Relaxed structures: LiNbS3

The crystal structure of LiNbS3 at 16 GPa was changed from R-3c to R3c, C2/m or Cc. The composition was held, and the atoms and the lattice relaxed at 16 GPa within each structure's symmetry.

LiNbS3 (R3c), at 16 GPa, relaxed in PBEsol (GPAW):
{"group": "R3c", "cell": {"a": 5.796, "c": 16.015}, "sites": [["Li", "6a", 0, 0, 0.307], ["Nb", "6a", 0, 0, 0.4829], ["S", "18b", 0.0055, 0.3385, 0.394]]}

LiNbS3 (C2/m), at 16 GPa, relaxed in PBEsol (GPAW):
{"group": "C2/m", "cell": {"a": 5.727, "b": 9.568, "c": 5.764, "beta": 110.0}, "sites": [["Li", "4h", 0, 0.3161, 0.5], ["Nb", "4g", 0, 0.171, 0], ["S", "4i", 0.2444, 0.5, 0.7366], ["S", "8j", 0.2448, 0.3544, 0.2489]]}

LiNbS3 (Cc), at 16 GPa, relaxed in PBEsol (GPAW):
{"group": "Cc", "cell": {"a": 9.829, "b": 5.936, "c": 6.089, "beta": 119.99}, "sites": [["Li", "4a", 0.4202, 0.2317, 0.5552], ["Nb", "4a", 0.2763, 0.2184, 0.0153], ["S", "4a", 0.023, 0.4116, 0.7862], ["S", "4a", 0.1609, 0.0998, 0.2733], ["S", "4a", 0.3409, 0.4467, 0.7826]]}
